Relaxed structures: NaAlPb2O6

In NaAlPb2O6, a fraction x of the Pb atoms was replaced by Hf. Every composition used one cell of 10 atoms with 2 of these sites, and the atoms and the lattice relaxed.

NaAlPb2O6 (R3), relaxed in LDA (Quantum ESPRESSO):
{"group": "R3", "cell": {"a": 5.353, "c": 14.291}, "sites": [["Al", "3a", 0, 0, 0.4796], ["Na", "3a", 0, 0, 0.9937], ["O", "9b", 0.0028, 0.7293, 0.392], ["O", "9b", 0.013, 0.3748, 0.2126], ["Pb", "3a", 0, 0, 0.2719], ["Pb", "3a", 0, 0, 0.7784]]}

NaAlPb2O6 (R3), relaxed in r2SCAN+rVV10 (our DFT code):
{"group": "R3", "cell": {"a": 5.387, "c": 14.379}, "sites": [["Al", "3a", 0, 0, 0.4796], ["Na", "3a", 0, 0, 0.9938], ["O", "9b", 0.0056, 0.7299, 0.3918], ["O", "9b", 0.0125, 0.3727, 0.2126], ["Pb", "3a", 0, 0, 0.2723], ["Pb", "3a", 0, 0, 0.7786]]}

NaAlPb2O6 (R3), relaxed in MS-PBEl (VASP):
{"group": "R3", "cell": {"a": 5.464, "c": 14.675}, "sites": [["Al", "3a", 0, 0, 0.5219], ["Na", "3a", 0, 0, 0.0039], ["O", "9b", 0.0391, 0.3482, 0.1217], ["O", "9b", 0.0671, 0.6765, 0.2746], ["Pb", "3a", 0, 0, 0.22], ["Pb", "3a", 0, 0, 0.7277]]}

NaAlPb2O6 (R3), relaxed in HISS+SOC (our DFT code):
{"group": "R3", "cell": {"a": 5.34, "c": 14.335}, "sites": [["Al", "3a", 0, 0, 0.5209], ["Na", "3a", 0, 0, 0.0022], ["O", "9b", 0.0292, 0.3444, 0.1224], ["O", "9b", 0.0703, 0.6858, 0.2758], ["Pb", "3a", 0, 0, 0.2188], ["Pb", "3a", 0, 0, 0.726]]}

NaAlHfPbO6 (R3), relaxed in HSE06 (our DFT code):
{"group": "R3", "cell": {"a": 5.306, "c": 14.533}, "sites": [["Al", "3a", 0, 0, 0.5222], ["Hf", "3a", 0, 0, 0.2148], ["Na", "3a", 0, 0, 0.9973], ["O", "9b", 0.0283, 0.3404, 0.1248], ["O", "9b", 0.0756, 0.7057, 0.2765], ["Pb", "3a", 0, 0, 0.7242]]}

NaAlHfPbO6 (R3), relaxed in PBEsol (our DFT code):
{"group": "R3", "cell": {"a": 5.316, "c": 14.581}, "sites": [["Al", "3a", 0, 0, 0.4777], ["Hf", "3a", 0, 0, 0.7849], ["Na", "3a", 0, 0, 0.0018], ["O", "9b", 0.0057, 0.366, 0.2087], ["O", "9b", 0.0358, 0.6287, 0.0573], ["Pb", "3a", 0, 0, 0.275]]}

NaAlHfPbO6 (R3), relaxed in r2SCAN (our DFT code):
{"group": "R3", "cell": {"a": 5.31, "c": 14.557}, "sites": [["Al", "3a", 0, 0, 0.522], ["Hf", "3a", 0, 0, 0.2155], ["Na", "3a", 0, 0, 0.9996], ["O", "9b", 0.0326, 0.3399, 0.1244], ["O", "9b", 0.0725, 0.7024, 0.2758], ["Pb", "3a", 0, 0, 0.7248]]}

NaAlHfPbO6 (R3), relaxed in LDA (Quantum ESPRESSO):
{"group": "R3", "cell": {"a": 5.241, "c": 14.392}, "sites": [["Al", "3a", 0, 0, 0.478], ["Hf", "3a", 0, 0, 0.7846], ["Na", "3a", 0, 0, 0], ["O", "9b", 0.0045, 0.3681, 0.2089], ["O", "9b", 0.0347, 0.7374, 0.3911], ["Pb", "3a", 0, 0, 0.2748]]}

NaAlHfPbO6 (R3), relaxed in r2SCAN+rVV10 (our DFT code):
{"group": "R3", "cell": {"a": 5.296, "c": 14.487}, "sites": [["Al", "3a", 0, 0, 0.5217], ["Hf", "3a", 0, 0, 0.216], ["Na", "3a", 0, 0, 0.0005], ["O", "9b", 0.0337, 0.3396, 0.1239], ["O", "9b", 0.0707, 0.7, 0.2759], ["Pb", "3a", 0, 0, 0.725]]}

NaAlHfPbO6 (R3), relaxed in MS-PBEl (VASP):
{"group": "R3", "cell": {"a": 5.343, "c": 14.737}, "sites": [["Al", "3a", 0, 0, 0.5228], ["Hf", "3a", 0, 0, 0.2151], ["Na", "3a", 0, 0, 0.9996], ["O", "9b", 0.0333, 0.3389, 0.125], ["O", "9b", 0.0739, 0.7062, 0.275], ["Pb", "3a", 0, 0, 0.725]]}

NaAlHfPbO6 (R3), relaxed in HISS+SOC (our DFT code):
{"group": "R3", "cell": {"a": 5.278, "c": 14.426}, "sites": [["Al", "3a", 0, 0, 0.5219], ["Hf", "3a", 0, 0, 0.2147], ["Na", "3a", 0, 0, 0.9971], ["O", "9b", 0.0253, 0.3406, 0.1247], ["O", "9b", 0.0765, 0.7061, 0.2769], ["Pb", "3a", 0, 0, 0.724]]}

NaAlHf2O6 (R3), relaxed in PBEsol (our DFT code):
{"group": "R3", "cell": {"a": 5.273, "c": 14.273}, "sites": [["Al", "3a", 0, 0, 0.5209], ["Hf", "3a", 0, 0, 0.2134], ["Hf", "3a", 0, 0, 0.723], ["Na", "3a", 0, 0, 0.9906], ["O", "9b", 0.0143, 0.3431, 0.1244], ["O", "9b", 0.0853, 0.718, 0.2805]]}

NaAlHf2O6 (R3), relaxed in r2SCAN (our DFT code):
{"group": "R3", "cell": {"a": 5.271, "c": 14.283}, "sites": [["Al", "3a", 0, 0, 0.4794], ["Hf", "3a", 0, 0, 0.2772], ["Hf", "3a", 0, 0, 0.786], ["Na", "3a", 0, 0, 0.0068], ["O", "9b", 0.0054, 0.3232, 0.5425], ["O", "9b", 0.0351, 0.619, 0.0535]]}

NaAlHf2O6 (R3), relaxed in LDA (Quantum ESPRESSO):
{"group": "R3", "cell": {"a": 5.194, "c": 14.036}, "sites": [["Al", "3a", 0, 0, 0.5203], ["Hf", "3a", 0, 0, 0.2135], ["Hf", "3a", 0, 0, 0.7226], ["Na", "3a", 0, 0, 0.9931], ["O", "9b", 0.015, 0.3417, 0.1239], ["O", "9b", 0.0832, 0.7154, 0.2804]]}

NaAlHf2O6 (R3), relaxed in r2SCAN+rVV10 (our DFT code):
{"group": "R3", "cell": {"a": 5.259, "c": 14.229}, "sites": [["Al", "3a", 0, 0, 0.4797], ["Hf", "3a", 0, 0, 0.2771], ["Hf", "3a", 0, 0, 0.7857], ["Na", "3a", 0, 0, 0.0057], ["O", "9b", 0.0068, 0.3236, 0.5429], ["O", "9b", 0.0356, 0.6212, 0.0535]]}

NaAlHf2O6 (R3), relaxed in HISS+SOC (our DFT code):
{"group": "R3", "cell": {"a": 5.257, "c": 14.252}, "sites": [["Al", "3a", 0, 0, 0.4791], ["Hf", "3a", 0, 0, 0.2778], ["Hf", "3a", 0, 0, 0.7866], ["Na", "3a", 0, 0, 0.0087], ["O", "9b", 0.0049, 0.3233, 0.5417], ["O", "9b", 0.0355, 0.6182, 0.0534]]}
